Trigonal Si2Se3 from first principles

This crystal was modelled from Si2Te3 (P-31m) by replacing Te by Se.

Structure relaxed by r2SCAN+rVV10 in the program VASP. Relaxed separately: rev-vdW-DF2 (VASP).

Computing times, on virtual CPUs of a shared AMD EPYC server
Method | k-points | One run
r2SCAN+rVV10 (VASP) | 5×5×4 | 4.3 min on 2 CPUs
rev-vdW-DF2 (VASP) | 5×5×4 | 1.8 min on 1 CPU
LAK (VASP) | 5×5×4 | 4.2 min on 1 CPU
HSE06 (VASP) | 6×6×6 | 16 min on 16 CPUs
One run is the wall time to compute the 10-atom cell from scratch, at fixed geometry with those k-points, plus any analysis of its bands, orbitals and charges, which differs between methods. HSE06 (VASP) takes its exact exchange from every second k-point along each axis.

Optical values are for the mean permittivity over polarisations, from direct transitions, broadened by 0.1 eV or more, and lack excitons, local fields and phonons. They have a k-mesh of their own (8×8×6), which can leave them a few per cent off. Free electrons have Gaussian fillings of 0.2 eV here, and an assumed damping of 0.1 eV. In tests on known metals, the reflectance of orange or red light was typically 5 points off, but up to 30 in coloured ones such as copper and gold. In tests on known crystals, the index and extinction at 193 nm were typically 0.1 off, and at times 0.6. The density of states is a broadened average over interpolated bands, and can be 20% or more from the value at the Fermi level itself.

Formation energy (eV/atom): r2SCAN+rVV10 gives −0.259, rev-vdW-DF2 gives −0.231
Volume per atom (Å³): r2SCAN+rVV10 gives 22.44, rev-vdW-DF2 gives 22.45
Reflectance at 589 nm (%): r2SCAN+rVV10 gives 32.9, rev-vdW-DF2 gives 38.0
Refractive index at 589 nm: r2SCAN+rVV10 gives 3.61, rev-vdW-DF2 gives 3.99
Extinction coefficient at 193 nm: r2SCAN+rVV10 gives 2.49, rev-vdW-DF2 gives 2.64
Bulk modulus (GPa): rev-vdW-DF2 gives 37
Density of states at E_F (states/eV per atom): r2SCAN+rVV10 gives 0.36, rev-vdW-DF2 gives 0.38
Shear modulus (GPa): rev-vdW-DF2 gives 17
Highest phonon at Γ (cm⁻¹): rev-vdW-DF2 gives 521

It has no band gap in r2SCAN+rVV10, and the states at the Fermi level are mainly Se p and Si s. It has none in HSE06 either.

At 0 K, rev-vdW-DF2 finds no imaginary vibration at the zone centre.

{"space_group": "P-31m (No. 162)", "abc_angstrom": [6.263, 6.263, 6.604], "angles": [90, 90, 120], "sites": [["Si", "2c", 0.3333, 0.6667, 0], ["Si", "2e", 0, 0, 0.1705], ["Se", "6k", 0, 0.3527, 0.2562]]}